Relaxed structures: YTaO4

One point defect at a time was put into YTaO4: Y vacancy; Ta vacancy; Ta interstitial. The perfect cell has 24 atoms. Its lattice was held, and the atoms relaxed.

A neutral Ta interstitial in YTaO4 (P2/c), 24-atom cell, spin-polarized, relaxed in PBE (VASP):
25
Lattice="0 4.5473 -5.3013 5.5392 -5.148 0 -5.5392 -5.148 0" pbc="T T T"
O 0.543 1.989 -5.242
O 0.458 -3.187 -4.927
Ta 1.773 0.76 -4.254
Ta 1.773 -4.29 -4.183
Y -1.339 -1.765 -4.218
Y 4.343 -1.765 -4.218
O 0.458 -0.343 -3.509
O 0.543 -5.519 -3.194
O -2.375 -5.376 -2.957
O -2.288 -0.132 -2.962
O -3.135 -2.979 -2.933
O 2.356 -2.89 -2.777
O 5.092 -2.907 -2.453
O -0.55 -2.697 -2.397
Ta -1.782 -4.039 -1.567
Ta 0.839 -4.039 -1.567
Ta 3.842 -4.039 -1.567
Y 1.257 -1.182 -1.626
Y 1.257 -6.895 -1.509
O -0.55 -5.38 -0.737
O -0.447 -0.022 -0.682
O 2.356 -5.187 -0.358
O -2.288 -7.945 -0.173
O -3.135 -5.098 -0.202
O -2.375 -2.701 -0.178
